Relaxed structures: CaTi2Ir3

Films of CaTi2Ir3 were cut with (110) or (101) faces. Each has the bulk's composition, and bare surfaces. Indices refer to the conventional cell of the ordered crystal (P4/mmm). The in-plane lattice was held at the bulk's, and all atoms relaxed.

The (110) surface of CaTi2Ir3 (P4/mmm), 8.6 Å film, relaxed in r2SCAN:
24
Lattice="10.5957 0 0 0 4.3292 0 0 0 19.436" pbc="T T F"
Ca 0 2.165 5.889
Ti 3.719 2.165 6.425
Ti 6.876 2.165 6.425
Ir 2.348 0 6.558
Ir 5.298 0 6.65
Ir 8.248 0 6.558
Ca 0 0 8.508
Ti 3.628 0 8.622
Ti 6.968 0 8.622
Ir 2.248 2.165 8.611
Ir 5.298 2.165 8.64
Ir 8.348 2.165 8.611
Ir 2.248 0 10.825
Ir 5.298 0 10.796
Ir 8.348 0 10.825
Ti 3.628 2.165 10.814
Ti 6.968 2.165 10.814
Ca 0 2.165 10.928
Ir 5.298 2.165 12.786
Ir 2.348 2.165 12.878
Ir 8.248 2.165 12.878
Ti 3.719 0 13.011
Ti 6.876 0 13.011
Ca 0 0 13.547

The (110) surface of CaTi2Ir3 (P4/mmm), 8.6 Å film, relaxed in PBEsol:
24
Lattice="10.5513 0 0 0 4.2905 0 0 0 19.436" pbc="T T F"
Ca 0 2.145 5.94
Ti 3.7 2.145 6.448
Ti 6.851 2.145 6.448
Ir 2.325 0 6.59
Ir 8.226 0 6.59
Ir 5.276 0 6.666
Ca 0 0 8.526
Ti 3.612 0 8.636
Ti 6.94 0 8.636
Ir 2.221 2.145 8.619
Ir 5.276 2.145 8.645
Ir 8.33 2.145 8.619
Ir 2.221 0 10.817
Ir 5.276 0 10.791
Ir 8.33 0 10.817
Ti 3.612 2.145 10.8
Ti 6.94 2.145 10.8
Ca 0 2.145 10.91
Ir 2.325 2.145 12.846
Ir 5.276 2.145 12.77
Ir 8.226 2.145 12.846
Ti 3.7 0 12.988
Ti 6.851 0 12.988
Ca 0 0 13.496

The (101) surface of CaTi2Ir3 (P4/mmm), 8.7 Å film, relaxed in r2SCAN:
18
Lattice="11.029 0 0 0 3.0612 0 0 0 20.8251" pbc="T T F"
Ti 6.638 0 6.651
Ir 1.897 1.531 6.803
Ca 10.373 0 7.299
Ir 4.843 1.531 7.544
Ir 7.741 1.531 8.261
Ti 2.737 0 8.417
Ti 5.864 0 9.463
Ir 0.869 1.531 9.557
Ca 9.345 0 10.413
Ir 3.83 1.531 10.413
Ir 6.791 1.531 11.268
Ti 1.796 0 11.362
Ti 4.923 0 12.408
Ir 10.948 1.531 12.564
Ir 2.817 1.531 13.281
Ca 8.316 0 13.526
Ir 5.763 1.531 14.022
Ti 1.023 0 14.174

The (101) surface of CaTi2Ir3 (P4/mmm), 8.7 Å film, relaxed in PBEsol:
18
Lattice="10.9788 0 0 0 3.0339 0 0 0 20.8251" pbc="T T F"
Ti 6.6 0 6.649
Ir 1.946 1.517 6.813
Ca 10.355 0 7.328
Ir 4.803 1.517 7.506
Ir 7.699 1.517 8.278
Ti 2.712 0 8.46
Ti 5.826 0 9.432
Ir 0.862 1.517 9.577
Ca 9.302 0 10.413
Ir 3.813 1.517 10.413
Ir 6.763 1.517 11.249
Ti 1.799 0 11.393
Ti 4.913 0 12.366
Ir 10.905 1.517 12.547
Ir 2.822 1.517 13.319
Ca 8.249 0 13.497
Ir 5.679 1.517 14.013
Ti 1.025 0 14.176
